Relaxed structures from a DFT study of In on Cu's site in Cu2O (Pn-3m)

They can include metastable forms and reference structures, such as a clean host or a free molecule. Learned potentials proposed many of the starting structures, and made any amorphous part.

A periodic cell (Cu35InO18, charge +2), relaxed in r2SCAN:
54
Lattice="0 -4.2466 -8.4931 -8.4931 0 4.2466 -4.2466 8.4931 0" pbc="T T T"
O -3.211 1.092 -7.496
Cu -4.233 2.197 -6.458
Cu -6.284 4.24 -6.466
Cu -4.208 -2.117 -6.434
Cu -2.17 0.042 -6.403
O -5.245 -1.038 -5.385
O -1.123 -1.036 -5.355
O -9.557 3.246 -5.273
O -5.244 3.24 -5.344
Cu -2.125 -2.103 -4.25
Cu -4.231 0.044 -4.309
Cu -6.322 2.171 -4.303
Cu -6.204 -2.007 -4.162
Cu -8.444 0.015 -4.242
Cu -2.122 2.12 -4.245
Cu -10.682 2.241 -4.236
Cu -4.18 4.246 -4.227
Cu -8.464 4.27 -4.209
O -7.379 1.114 -3.237
O -3.241 1.121 -3.205
O -7.381 5.308 -3.167
O -7.233 -3.037 -3.042
Cu -2.283 -0.106 -2.243
Cu -6.366 0.029 -2.151
Cu -4.336 6.242 -2.211
Cu -8.431 2.099 -2.114
Cu -4.304 2.148 -2.128
Cu -6.354 4.217 -2.106
Cu -8.485 6.363 -2.132
Cu -8.377 -2 -2.047
Cu -10.451 4.343 -2.003
O -5.486 7.274 -1.215
O -5.338 -1.067 -1.096
O -9.494 3.12 -1.032
O -5.354 3.136 -1.007
Cu -6.523 6.255 -0.091
Cu -8.552 -0.001 -0.021
Cu -4.273 -0.023 -0.042
In -0.005 0.007 0.002
Cu -2.058 2.009 -0.006
Cu -4.288 4.234 -0.002
Cu -10.595 6.351 -0.008
Cu -6.417 2.083 0.058
Cu -8.504 4.204 0.064
O -3.188 1.005 1.028
O -7.496 1.013 1.096
O -11.595 5.279 1.094
O -7.493 5.298 1.134
Cu -6.373 4.249 2.122
Cu -6.459 0.01 2.218
Cu -8.507 2.051 2.214
Cu -10.553 4.21 2.155
Cu -8.536 6.373 2.183
O -9.524 3.157 3.256

A periodic cell (Cu35InO18), relaxed in r2SCAN:
54
Lattice="0 -4.2466 -8.4931 -8.4931 0 4.2466 -4.2466 8.4931 0" pbc="T T T"
O -3.22 1.095 -7.402
Cu -2.144 0.017 -6.373
Cu -4.366 -2.015 -6.339
Cu -4.31 2.125 -6.348
Cu -6.549 4.292 -6.267
O -1.056 -1.076 -5.376
O -5.364 -0.891 -5.316
O -9.665 3.238 -5.301
O -5.39 3.205 -5.325
Cu -2.084 -2.162 -4.302
Cu -8.512 4.241 -4.28
Cu -4.231 4.187 -4.303
Cu -8.529 0.045 -4.222
Cu -4.268 0.108 -4.243
Cu -10.641 2.133 -4.216
Cu -6.409 2.144 -4.24
Cu -2.127 2.081 -4.181
Cu -6.188 -1.996 -4.118
O -7.403 1.04 -3.176
O -7.386 5.253 -3.246
O -3.196 1.064 -3.105
O -7.113 -3.086 -3.007
Cu -4.233 6.148 -2.361
Cu -2.186 -0.238 -2.295
Cu -6.346 4.199 -2.156
Cu -8.41 6.355 -2.174
Cu -6.308 0.006 -2.125
Cu -8.46 2.057 -2.093
Cu -8.227 -2.012 -2.009
Cu -4.26 2.106 -2.043
Cu -10.371 4.277 -2.004
O -5.367 7.107 -1.343
O -5.185 -1.029 -1.106
O -9.481 3.065 -0.968
O -5.334 3.174 -1.011
Cu -6.446 6.195 -0.189
Cu -10.485 6.374 -0.075
Cu -8.543 0.011 -0.031
Cu -4.304 0.074 0.049
Cu -6.428 2.134 0.036
Cu -4.261 4.254 0.027
In -0.36 0.217 0.1
Cu -2.331 2.297 0.069
Cu -8.482 4.193 0.084
O -11.526 5.212 0.886
O -7.537 1.093 1.069
O -3.317 1.15 1.145
O -7.519 5.405 1.07
Cu -6.453 0.041 2.106
Cu -8.561 2.192 2.138
Cu -10.582 4.24 2.105
Cu -6.462 4.36 2.13
Cu -8.587 6.468 2.116
O -9.611 3.219 3.26

A periodic cell (Cu35InO18, charge +1, atomic moments summing to 1 μB), relaxed in r2SCAN:
54
Lattice="0 -4.2466 -8.4931 -8.4931 0 4.2466 -4.2466 8.4931 0" pbc="T T T"
O -3.194 1.099 -7.496
Cu -4.209 -2.124 -6.418
Cu -2.174 0.037 -6.405
Cu -4.216 2.169 -6.413
Cu -6.301 4.251 -6.39
O -5.252 -1.027 -5.402
O -1.152 -1.046 -5.344
O -9.533 3.249 -5.292
O -5.229 3.23 -5.311
Cu -8.46 0.022 -4.25
Cu -4.252 0.066 -4.326
Cu -10.622 2.201 -4.252
Cu -6.316 2.169 -4.279
In -8.469 -4.23 -4.242
Cu -2.148 -2.12 -4.243
Cu -2.125 2.104 -4.244
Cu -4.158 4.244 -4.214
Cu -8.434 4.257 -4.227
Cu -6.174 -1.972 -4.14
O -7.387 1.106 -3.24
O -3.254 1.117 -3.206
O -7.397 5.3 -3.146
O -7.165 -2.965 -2.971
Cu -2.295 -0.118 -2.257
Cu -4.344 6.229 -2.239
Cu -4.243 -2.116 -2.116
Cu -6.365 0.046 -2.139
Cu -8.443 2.1 -2.131
Cu -4.292 2.141 -2.106
Cu -6.35 4.213 -2.102
Cu -8.36 -1.977 -2.005
Cu -10.425 4.362 -1.97
O -5.512 7.239 -1.262
O -5.319 -1.028 -1.083
O -9.495 3.1 -1.028
O -5.336 3.148 -1.002
Cu -6.53 6.248 -0.117
Cu -8.564 -0.005 -0.035
Cu -4.266 0.002 -0.005
Cu -6.409 2.078 0.028
Cu -2.084 2.063 0.008
Cu -4.252 4.236 -0.009
Cu -10.568 6.385 0.005
Cu -8.49 4.175 0.061
O -7.484 1.004 1.057
O -3.167 1.017 1.056
O -11.568 5.29 1.086
O -7.494 5.296 1.114
Cu -8.493 2.076 2.149
Cu -6.378 4.252 2.106
Cu -6.404 0.01 2.153
Cu -10.543 4.212 2.151
Cu -8.513 6.392 2.159
O -9.512 3.152 3.233

A periodic cell (Cu35InO18, charge +2), relaxed in r2SCAN:
54
Lattice="0 -4.2466 -8.4931 -8.4931 0 4.2466 -4.2466 8.4931 0" pbc="T T T"
O -3.198 1.118 -7.542
Cu -4.277 -2.061 -6.475
Cu -4.272 2.205 -6.544
Cu -6.364 4.3 -6.543
Cu -2.186 0.046 -6.443
O -5.338 3.235 -5.473
O -1.148 -1.055 -5.404
O -5.289 -1.007 -5.374
O -9.631 3.327 -5.353
Cu -4.251 4.228 -4.372
Cu -2.147 -2.129 -4.301
Cu -4.218 0.01 -4.287
Cu -8.441 0.087 -4.257
Cu -2.092 2.038 -4.255
Cu -6.325 2.188 -4.328
Cu -10.691 2.27 -4.301
Cu -8.512 4.302 -4.272
Cu -6.243 -2.014 -4.179
O -3.165 1.024 -3.179
O -7.334 1.123 -3.23
O -7.4 5.286 -3.205
O -7.25 -3.083 -3.067
Cu -2.211 -0.214 -2.223
Cu -6.339 0.008 -2.163
Cu -4.241 2.092 -2.153
Cu -6.338 4.202 -2.168
Cu -4.339 6.18 -2.237
Cu -8.393 -2.027 -2.076
Cu -8.43 2.098 -2.142
Cu -10.48 4.268 -2.061
Cu -8.483 6.337 -2.139
O -5.434 7.175 -1.159
O -5.325 -1.096 -1.098
O -9.517 3.083 -1.057
O -5.303 3.135 -1.085
Cu -8.567 0.013 -0.11
Cu -4.3 0.002 -0.059
Cu -4.245 4.252 -0.079
Cu -6.529 6.198 -0.06
Cu -10.632 6.319 -0.067
Cu -6.391 2.13 0
Cu -2.124 2.162 -0.047
Cu -8.548 4.175 0.054
O -7.547 1.087 0.987
O -3.243 1.105 0.958
O -11.665 5.225 0.975
O -7.576 5.292 1.139
Cu -6.499 0.11 2.121
Cu -8.522 2.179 2.104
Cu -10.61 4.231 2.092
Cu -6.432 4.256 2.122
Cu -8.616 6.42 2.143
O -9.526 3.261 3.212
In -8.617 0.229 4.094

A periodic cell (Cu35InO18, charge +1, atomic moments summing to 1 μB), relaxed in r2SCAN:
54
Lattice="0 -4.2466 -8.4931 -8.4931 0 4.2466 -4.2466 8.4931 0" pbc="T T T"
In -4.397 4.171 -8.279
O -3.231 1.06 -7.413
Cu -4.276 -2.101 -6.437
Cu -2.141 0.013 -6.369
Cu -4.255 2.128 -6.315
Cu -6.391 4.219 -6.304
O -5.293 -0.944 -5.455
O -1.052 -1.079 -5.377
O -9.613 3.186 -5.282
O -5.27 3.225 -5.234
Cu -2.081 -2.158 -4.304
Cu -6.207 -1.993 -4.269
Cu -4.28 0.099 -4.338
Cu -8.475 4.225 -4.276
Cu -8.518 -0.041 -4.239
Cu -10.679 2.147 -4.213
Cu -2.138 2.128 -4.234
Cu -6.391 2.166 -4.244
Cu -4.149 4.233 -4.181
O -7.469 1.079 -3.246
O -3.259 1.114 -3.206
O -7.392 5.283 -3.242
O -7.14 -3.029 -3.101
Cu -2.224 -0.108 -2.328
Cu -4.215 6.247 -2.309
Cu -4.211 -2.106 -2.21
Cu -6.373 0.041 -2.201
Cu -6.351 4.225 -2.155
Cu -8.271 -1.988 -2.09
Cu -8.492 2.084 -2.119
Cu -4.302 2.138 -2.11
Cu -10.386 4.347 -2.05
O -5.399 7.26 -1.37
O -5.286 -1.021 -1.179
O -9.497 3.129 -1.009
O -5.348 3.175 -1.029
Cu -6.481 6.281 -0.251
Cu -10.496 6.368 -0.072
Cu -8.511 -0.006 -0.046
Cu -4.306 0.001 -0.028
Cu -2.15 1.996 0.046
Cu -6.414 2.119 0.029
Cu -8.478 4.25 0.024
Cu -4.272 4.228 0.014
O -11.466 5.265 1.028
O -7.474 5.417 1.023
O -7.475 1.034 1.066
O -3.247 0.974 1.107
Cu -6.404 4.354 2.046
Cu -6.423 -0.011 2.141
Cu -8.537 6.42 2.121
Cu -8.522 2.046 2.175
Cu -10.522 4.176 2.15
O -9.573 3.075 3.268

A periodic cell (Cu35InO18), relaxed in r2SCAN:
54
Lattice="0 -4.2466 -8.4931 -8.4931 0 4.2466 -4.2466 8.4931 0" pbc="T T T"
O -3.165 1.083 -7.423
Cu -4.21 -2.146 -6.387
Cu -2.165 -0.019 -6.361
Cu -4.223 2.108 -6.324
Cu -6.366 4.216 -6.306
O -5.248 -1.038 -5.379
O -9.595 3.196 -5.351
O -1.172 -1.089 -5.267
O -5.271 3.179 -5.264
Cu -8.52 -0.001 -4.277
Cu -4.263 0.08 -4.312
Cu -10.584 2.111 -4.25
Cu -6.359 2.113 -4.253
Cu -8.495 4.191 -4.283
Cu -2.193 -2.212 -4.24
Cu -2.124 2.106 -4.242
Cu -4.173 4.22 -4.229
Cu -6.178 -1.962 -4.108
O -7.434 1.042 -3.232
O -3.246 1.119 -3.193
O -7.471 5.205 -3.169
O -7.156 -2.912 -2.919
Cu -2.315 -0.173 -2.295
Cu -4.372 6.182 -2.296
Cu -8.484 2.074 -2.154
Cu -6.358 0.036 -2.132
Cu -4.266 2.152 -2.09
Cu -6.373 4.182 -2.116
Cu -8.489 6.347 -2.13
Cu -8.37 -1.969 -1.958
Cu -10.431 4.378 -1.968
O -5.582 7.131 -1.339
O -5.27 -1.011 -1.086
O -9.51 3.096 -1.05
O -5.295 3.193 -1.004
Cu -6.564 6.172 -0.155
Cu -8.566 -0.005 -0.021
Cu -4.254 0.019 0.025
Cu -6.375 2.116 0.006
Cu -2.138 2.113 0.024
Cu -4.194 4.227 0.033
Cu -10.553 6.41 -0.01
In -4.252 8.473 0.004
Cu -8.488 4.144 0.051
O -7.467 1.043 1.004
O -11.563 5.287 1.032
O -3.154 1.017 1.091
O -7.495 5.256 1.119
Cu -6.393 -0.01 2.053
Cu -8.498 2.109 2.081
Cu -10.567 4.217 2.128
Cu -6.363 4.237 2.112
Cu -8.538 6.364 2.124
O -9.55 3.132 3.191

A periodic cell (Cu79InO40, charge +2), relaxed in r2SCAN:
120
Lattice="4.2466 8.4931 8.4931 8.4931 -4.2466 8.4931 4.2466 8.4931 -8.4931" pbc="T T T"
Cu 6.387 6.372 -4.239
Cu 4.266 8.516 -4.216
Cu 6.409 10.642 -4.201
O 5.284 5.326 -3.218
O 5.337 9.569 -3.16
Cu 2.151 4.303 -2.151
Cu 6.346 4.258 -2.162
Cu 4.251 6.398 -2.146
Cu 8.476 6.37 -2.143
Cu 6.391 8.497 -2.104
Cu 8.511 10.599 -2.112
O 3.251 3.266 -1.117
O 7.457 7.43 -1.053
O 7.41 11.645 -1.079
Cu 8.46 4.216 -0.025
Cu 4.307 4.291 -0.016
In 12.736 4.252 0.003
Cu 10.672 6.303 0.005
Cu 6.398 6.376 0.008
Cu 4.254 8.497 -0.004
Cu 8.502 8.498 0.002
Cu 6.366 10.593 0.003
Cu 8.466 12.706 -0.016
Cu 2.305 2.286 0.105
O 9.552 5.263 1.028
O 9.512 13.819 1.012
O 5.357 1.064 1.102
O 5.35 5.324 1.081
O 5.307 9.542 1.073
O 9.551 9.568 1.055
O 1.288 1.264 1.232
Cu 8.484 2.109 2.146
Cu 10.679 4.242 2.058
Cu 2.161 4.288 2.142
Cu 6.406 4.255 2.132
Cu 8.524 6.35 2.107
Cu 4.257 6.374 2.116
Cu 6.377 8.489 2.124
Cu 10.6 8.518 2.128
Cu 8.482 10.611 2.122
Cu 6.349 12.687 2.149
Cu 10.584 12.773 2.085
Cu 8.495 14.926 2.066
Cu 4.302 2.143 2.154
Cu 12.859 6.506 2.234
Cu 2.281 0.114 2.256
O 11.621 11.679 3.137
O 3.255 -1.074 3.247
O 3.203 3.193 3.191
O 7.454 3.194 3.201
O 11.716 3.223 3.181
O 7.457 7.423 3.158
O 11.627 7.449 3.204
O 7.425 11.647 3.209
Cu 10.637 2.153 4.223
Cu 4.289 4.234 4.231
Cu 6.409 6.361 4.222
Cu 8.486 8.494 4.228
Cu 10.588 10.616 4.222
Cu 8.479 12.737 4.237
Cu 12.68 12.747 4.191
Cu 4.315 -0.007 4.304
Cu 8.517 0.003 4.253
Cu 6.407 2.12 4.268
Cu 8.505 4.248 4.266
Cu 10.589 6.379 4.269
Cu 12.704 8.502 4.257
Cu 6.356 10.589 4.27
O 13.742 13.81 5.249
O 9.569 1.094 5.281
O 5.373 5.283 5.281
O 9.535 5.322 5.333
O 5.275 9.522 5.312
O 9.54 9.546 5.293
O 13.791 9.543 5.297
O 5.375 1.059 5.357
Cu 4.141 6.229 6.246
Cu 14.723 12.621 6.232
Cu 14.836 8.453 6.349
Cu 8.512 10.634 6.347
Cu 12.694 10.592 6.336
Cu 8.497 -2.182 6.427
Cu 6.412 -0.031 6.413
Cu 8.513 2.128 6.371
Cu 6.398 4.219 6.364
Cu 10.618 4.259 6.366
Cu 8.466 6.392 6.386
Cu 12.741 6.368 6.375
Cu 6.31 8.501 6.434
Cu 10.586 8.483 6.361
O 15.717 11.469 7.254
O 7.447 3.172 7.441
O 11.691 3.206 7.414
O 11.646 7.416 7.41
O 11.64 11.672 7.388
O 7.484 -1.075 7.487
O 7.436 7.479 7.464
Cu 14.691 10.455 8.384
Cu 8.535 0.036 8.514
Cu 6.377 2.124 8.496
Cu 10.637 2.153 8.486
Cu 8.5 4.24 8.49
Cu 6.319 6.441 8.491
Cu 10.6 6.365 8.486
Cu 8.533 8.522 8.516
Cu 12.687 8.451 8.509
Cu 10.623 10.614 8.493
O 9.543 5.31 9.547
O 9.593 1.102 9.57
O 13.744 9.479 9.607
Cu 8.489 2.143 10.605
Cu 10.606 4.24 10.597
Cu 12.744 6.346 10.634
Cu 8.521 6.366 10.638
Cu 10.648 8.48 10.656
O 11.659 3.169 11.653
O 11.711 7.411 11.712
Cu 10.584 2.098 12.692
Cu 12.727 4.225 12.707
Cu 10.61 6.364 12.734

A periodic cell (Cu79InO40), relaxed in r2SCAN:
120
Lattice="4.2466 8.4931 8.4931 8.4931 -4.2466 8.4931 4.2466 8.4931 -8.4931" pbc="T T T"
Cu 6.455 10.585 -4.272
Cu 6.381 6.298 -4.198
Cu 4.256 8.46 -4.234
O 5.286 5.267 -3.157
O 5.373 9.516 -3.229
Cu 6.392 12.664 -2.206
Cu 6.391 4.217 -2.129
Cu 4.234 6.365 -2.132
Cu 8.517 6.354 -2.084
Cu 6.412 8.479 -2.13
Cu 8.518 10.61 -2.142
O 3.213 3.279 -1.149
O 7.474 11.678 -1.082
O 7.465 7.443 -1.042
Cu 4.28 4.292 -0.048
Cu 8.445 4.278 0.012
Cu 6.39 6.382 0.002
Cu 10.466 6.493 0.037
Cu 8.505 8.518 0.023
Cu 6.4 10.621 -0.039
Cu 8.522 12.725 0.008
Cu 2.347 2.221 0.068
In 12.428 4.415 0.099
Cu 10.614 10.631 0.056
O 5.384 1.059 1.004
O 5.289 9.592 0.998
O 5.341 5.304 1.054
O 9.449 5.357 1.105
O 9.532 9.589 1.107
O 9.539 13.836 1.065
O 1.421 1.171 1.227
Cu 4.345 2.132 2.085
Cu 8.519 2.151 2.111
Cu 6.405 4.248 2.119
Cu 2.187 4.254 2.107
Cu 4.271 6.38 2.085
Cu 10.617 8.492 2.104
Cu 6.348 8.592 2.108
Cu 8.465 10.661 2.145
Cu 10.606 12.764 2.11
Cu 8.463 14.87 2.14
Cu 10.497 4.287 2.207
Cu 8.441 6.468 2.152
Cu 13.031 6.47 2.231
Cu 2.372 0.02 2.256
O 3.25 3.164 3.145
O 11.695 7.393 3.1
O 11.685 11.694 3.144
O 7.492 3.218 3.191
O 11.644 3.208 3.192
O 7.443 7.603 3.191
O 7.38 11.7 3.201
O 3.279 -1.193 3.284
Cu 8.449 -0.011 4.235
Cu 6.416 2.143 4.225
Cu 10.583 2.14 4.242
Cu 4.364 4.196 4.158
Cu 8.539 4.296 4.248
Cu 6.475 6.425 4.198
Cu 10.644 6.389 4.218
Cu 4.26 8.518 4.211
Cu 12.739 8.456 4.172
Cu 10.655 10.645 4.239
Cu 12.738 12.732 4.24
Cu 4.298 -0.043 4.287
Cu 8.521 8.598 4.283
Cu 6.312 10.647 4.266
Cu 8.454 12.747 4.254
O 5.514 5.21 5.17
O 13.827 9.487 5.22
O 5.345 1.087 5.281
O 9.49 1.086 5.274
O 9.571 5.383 5.314
O 5.259 9.583 5.335
O 9.626 9.602 5.342
O 13.791 13.789 5.317
Cu 4.28 6.147 6.136
Cu 14.803 12.506 6.154
Cu 10.582 0.05 6.322
Cu 10.63 4.298 6.35
Cu 12.811 6.345 6.312
Cu 6.367 8.514 6.342
Cu 10.689 8.504 6.347
Cu 12.785 10.572 6.298
Cu 8.452 -2.074 6.394
Cu 6.375 0.044 6.386
Cu 8.485 2.135 6.392
Cu 6.489 4.22 6.359
Cu 8.499 6.435 6.371
Cu 8.541 10.67 6.358
O 15.847 11.352 7.119
O 11.669 3.201 7.392
O 11.745 7.402 7.36
O 7.407 7.463 7.433
O 11.759 11.664 7.378
O 7.397 -1.013 7.482
O 7.459 3.172 7.504
Cu 14.811 10.397 8.282
Cu 10.667 6.374 8.43
Cu 8.541 8.499 8.449
Cu 8.495 0.048 8.506
Cu 10.622 2.152 8.476
Cu 8.535 4.258 8.508
Cu 12.741 4.252 8.45
Cu 6.387 6.37 8.498
Cu 12.76 8.466 8.457
Cu 10.699 10.615 8.451
O 9.622 5.333 9.514
O 13.776 9.548 9.539
O 9.599 1.077 9.557
Cu 8.52 2.133 10.605
Cu 10.667 4.247 10.566
Cu 8.561 6.324 10.628
Cu 12.725 6.37 10.59
Cu 10.646 8.478 10.58
Cu 14.832 8.505 10.613
O 11.707 3.187 11.644
O 11.656 7.401 11.673
Cu 10.643 2.067 12.651
Cu 10.62 6.341 12.756

A periodic cell (Cu79InO40, charge +1, atomic moments summing to 1 μB), relaxed in r2SCAN:
120
Lattice="4.2466 8.4931 8.4931 8.4931 -4.2466 8.4931 4.2466 8.4931 -8.4931" pbc="T T T"
Cu 6.379 6.348 -4.239
Cu 4.298 8.494 -4.21
Cu 6.421 10.649 -4.212
O 5.288 5.303 -3.203
O 5.352 9.574 -3.168
Cu 2.136 4.272 -2.17
Cu 6.349 4.239 -2.143
Cu 4.251 6.377 -2.136
Cu 8.46 6.374 -2.12
Cu 6.385 8.497 -2.1
Cu 8.514 10.59 -2.117
Cu 6.366 12.701 -2.136
O 3.233 3.23 -1.138
O 7.434 11.644 -1.071
O 7.424 7.422 -1.033
In 0.013 0.006 0.003
Cu 6.376 2.125 0.009
Cu 8.458 4.233 -0.006
Cu 4.278 4.264 -0.035
Cu 10.647 6.325 0.013
Cu 6.366 6.358 0.018
Cu 4.252 8.49 -0.001
Cu 8.48 8.496 0.007
Cu 6.373 10.599 0.003
Cu 8.494 12.706 -0.016
Cu 2.3 2.283 0.118
O 9.531 9.575 1.048
O 9.534 13.822 1.012
O 5.343 1.068 1.098
O 5.312 5.295 1.076
O 9.557 5.269 1.05
O 5.301 9.551 1.064
O 1.3 1.286 1.279
Cu 6.385 4.249 2.134
Cu 10.676 4.25 2.093
Cu 2.145 4.288 2.14
Cu 4.235 6.356 2.118
Cu 8.514 6.353 2.113
Cu 6.364 8.492 2.118
Cu 10.576 8.517 2.119
Cu 8.468 10.621 2.119
Cu 10.591 12.767 2.087
Cu 8.51 14.914 2.078
Cu 4.286 2.148 2.151
Cu 8.477 2.125 2.162
Cu 2.302 0.132 2.282
Cu 12.867 6.531 2.265
O 11.632 11.685 3.147
O 3.248 -1.109 3.235
O 3.212 3.22 3.195
O 7.437 3.202 3.215
O 11.731 3.216 3.19
O 7.444 7.43 3.153
O 11.608 7.465 3.205
O 7.412 11.656 3.207
Cu 8.502 -0.005 4.248
Cu 10.645 2.147 4.223
Cu 4.308 4.24 4.246
Cu 6.417 6.364 4.229
Cu 8.48 8.491 4.227
Cu 10.595 10.609 4.215
Cu 8.479 12.731 4.239
Cu 12.682 12.753 4.207
Cu 4.302 -0.031 4.285
Cu 6.396 2.117 4.275
Cu 8.51 4.247 4.266
Cu 10.586 6.373 4.262
Cu 12.696 8.502 4.257
Cu 6.344 10.587 4.258
O 5.356 1.04 5.339
O 9.567 1.082 5.268
O 5.399 5.277 5.294
O 9.553 5.308 5.334
O 5.271 9.515 5.302
O 9.555 9.531 5.283
O 13.786 9.524 5.31
O 13.732 13.829 5.265
Cu 4.14 6.215 6.231
Cu 14.7 12.606 6.219
Cu 8.513 10.615 6.327
Cu 8.492 -2.178 6.41
Cu 6.4 -0.038 6.399
Cu 8.521 2.114 6.367
Cu 6.423 4.215 6.379
Cu 10.629 4.245 6.371
Cu 8.493 6.386 6.383
Cu 12.761 6.376 6.372
Cu 6.332 8.494 6.404
Cu 10.611 8.484 6.36
Cu 12.712 10.594 6.355
O 15.717 11.465 7.224
O 7.465 3.155 7.45
O 11.693 3.187 7.423
O 11.681 7.432 7.415
O 7.452 7.472 7.446
O 11.655 11.671 7.41
O 7.467 -1.084 7.473
Cu 14.7 10.467 8.37
Cu 8.51 0.029 8.5
Cu 6.375 2.116 8.493
Cu 10.625 2.139 8.487
Cu 8.513 4.239 8.489
Cu 6.354 6.416 8.476
Cu 10.629 6.373 8.477
Cu 8.544 8.504 8.512
Cu 12.709 8.473 8.522
O 9.569 5.312 9.532
O 9.567 1.09 9.561
O 13.754 9.518 9.615
Cu 8.484 2.141 10.608
Cu 10.61 4.234 10.597
Cu 8.527 6.356 10.617
Cu 12.738 6.351 10.628
Cu 10.639 8.485 10.646
Cu 14.844 8.469 10.646
O 11.646 3.157 11.661
O 11.694 7.41 11.701
Cu 10.578 2.092 12.715
Cu 12.705 4.232 12.704
Cu 10.603 6.366 12.738

A periodic cell (Cu35InO18, charge +2), relaxed in HSE06:
54
Lattice="0 -4.2466 -8.4931 -8.4931 0 4.2466 -4.2466 8.4931 0" pbc="T T T"
O -3.217 1.109 -7.498
Cu -4.235 2.203 -6.456
Cu -6.294 4.241 -6.456
Cu -4.199 -2.128 -6.435
Cu -2.165 0.051 -6.41
O -5.241 -1.045 -5.389
O -1.124 -1.032 -5.356
O -5.245 3.246 -5.358
O -9.572 3.251 -5.267
Cu -2.125 -2.107 -4.257
Cu -4.236 0.045 -4.307
Cu -6.321 2.179 -4.298
Cu -6.221 -2.021 -4.185
Cu -8.451 0.014 -4.235
Cu -2.121 2.121 -4.244
Cu -10.675 2.225 -4.248
Cu -8.46 4.275 -4.213
Cu -4.184 4.256 -4.231
O -7.38 1.114 -3.237
O -3.238 1.117 -3.206
O -7.38 5.315 -3.164
O -7.279 -3.077 -3.084
Cu -2.259 -0.083 -2.226
Cu -6.37 0.026 -2.153
Cu -4.32 6.261 -2.197
Cu -8.4 -2.016 -2.057
Cu -8.436 2.107 -2.123
Cu -4.297 2.139 -2.12
Cu -6.355 4.22 -2.102
Cu -8.485 6.367 -2.13
Cu -10.47 4.321 -2.022
O -5.444 7.316 -1.169
O -5.343 -1.072 -1.097
O -9.496 3.124 -1.034
O -5.352 3.136 -1.008
Cu -6.508 6.267 -0.067
Cu -8.548 -0.009 -0.018
Cu -4.274 -0.028 -0.039
In -0.006 0.004 0
Cu -2.064 2.024 0.003
Cu -4.281 4.235 -0.009
Cu -10.597 6.353 0
Cu -6.416 2.074 0.052
Cu -8.498 4.204 0.062
O -3.171 0.999 1.02
O -7.495 1.006 1.11
O -11.598 5.277 1.099
O -7.497 5.302 1.137
Cu -6.37 4.251 2.122
Cu -6.446 0.01 2.207
Cu -8.502 2.047 2.211
Cu -10.562 4.199 2.163
Cu -8.542 6.381 2.185
O -9.518 3.139 3.257

A periodic cell (Cu35InO18, charge +1, net moment 1 μB), relaxed in HSE06:
54
Lattice="0 -4.2466 -8.4931 -8.4931 0 4.2466 -4.2466 8.4931 0" pbc="T T T"
O -3.192 1.107 -7.492
Cu -4.203 -2.13 -6.418
Cu -2.162 0.036 -6.412
Cu -4.218 2.177 -6.416
Cu -6.302 4.247 -6.396
O -5.247 -1.031 -5.398
O -1.145 -1.042 -5.338
O -9.544 3.249 -5.291
O -5.235 3.23 -5.319
Cu -2.145 -2.127 -4.251
Cu -8.466 0.019 -4.251
Cu -4.247 0.061 -4.318
Cu -10.628 2.2 -4.258
Cu -6.32 2.172 -4.277
In -8.471 -4.232 -4.242
Cu -6.197 -1.989 -4.161
Cu -2.123 2.11 -4.241
Cu -8.441 4.261 -4.23
Cu -4.167 4.253 -4.224
O -7.389 1.102 -3.241
O -3.248 1.117 -3.205
O -7.398 5.301 -3.15
O -7.194 -2.99 -2.995
Cu -2.271 -0.096 -2.243
Cu -4.326 6.245 -2.226
Cu -4.239 -2.115 -2.117
Cu -6.365 0.043 -2.142
Cu -8.444 2.101 -2.136
Cu -4.285 2.14 -2.107
Cu -6.353 4.216 -2.1
Cu -8.381 -1.991 -2.019
Cu -10.442 4.34 -1.991
O -5.491 7.258 -1.24
O -5.319 -1.034 -1.082
O -9.493 3.105 -1.03
O -5.332 3.152 -1.005
Cu -6.512 6.258 -0.093
Cu -8.554 -0.011 -0.026
Cu -4.263 0 -0.006
Cu -6.403 2.078 0.027
Cu -2.078 2.061 0.012
Cu -4.247 4.237 -0.006
Cu -10.574 6.383 0.009
Cu -8.489 4.184 0.059
O -7.481 1.01 1.068
O -3.159 1.015 1.051
O -11.576 5.287 1.084
O -7.492 5.299 1.117
Cu -6.373 4.256 2.108
Cu -6.404 0.009 2.153
Cu -8.494 2.073 2.16
Cu -10.556 4.213 2.159
Cu -8.517 6.394 2.16
O -9.517 3.147 3.233

A periodic cell (Cu35InO18), relaxed in HSE06:
54
Lattice="0 -4.2466 -8.4931 -8.4931 0 4.2466 -4.2466 8.4931 0" pbc="T T T"
O -3.219 1.087 -7.397
Cu -2.137 0.015 -6.369
Cu -4.3 2.145 -6.359
Cu -4.35 -2.017 -6.337
Cu -6.517 4.287 -6.289
O -1.061 -1.064 -5.346
O -5.353 -0.889 -5.323
O -9.66 3.225 -5.298
O -5.384 3.2 -5.318
Cu -2.111 -2.158 -4.304
Cu -8.527 4.239 -4.267
Cu -4.222 4.199 -4.317
Cu -6.226 -1.991 -4.16
Cu -8.522 0.02 -4.219
Cu -4.261 0.101 -4.238
Cu -10.674 2.145 -4.225
Cu -6.404 2.136 -4.237
Cu -2.117 2.082 -4.187
O -7.414 1.041 -3.179
O -7.407 5.261 -3.24
O -3.201 1.08 -3.115
O -7.113 -3.056 -2.993
Cu -4.216 6.162 -2.351
Cu -2.181 -0.182 -2.264
Cu -4.19 -2.135 -2.173
Cu -6.367 4.201 -2.155
Cu -6.316 0.023 -2.118
Cu -8.457 2.065 -2.091
Cu -4.264 2.133 -2.062
Cu -8.296 -2.03 -2.024
Cu -10.408 4.251 -2.013
O -5.393 7.099 -1.363
O -5.201 -1.022 -1.105
O -9.482 3.072 -0.975
O -5.335 3.188 -1.019
Cu -6.45 6.232 -0.155
Cu -10.495 6.38 -0.073
Cu -8.523 0.005 -0.012
Cu -4.272 0.061 0.029
Cu -6.418 2.142 0.034
Cu -4.264 4.259 0.025
In -0.295 0.151 0.1
Cu -2.276 2.237 0.069
Cu -8.485 4.216 0.054
O -11.527 5.215 0.891
O -7.513 1.097 1.076
O -3.31 1.139 1.143
O -7.519 5.396 1.071
Cu -6.457 0.04 2.131
Cu -10.584 4.232 2.101
Cu -6.451 4.362 2.124
Cu -8.58 6.446 2.129
Cu -8.553 2.162 2.157
O -9.607 3.209 3.251
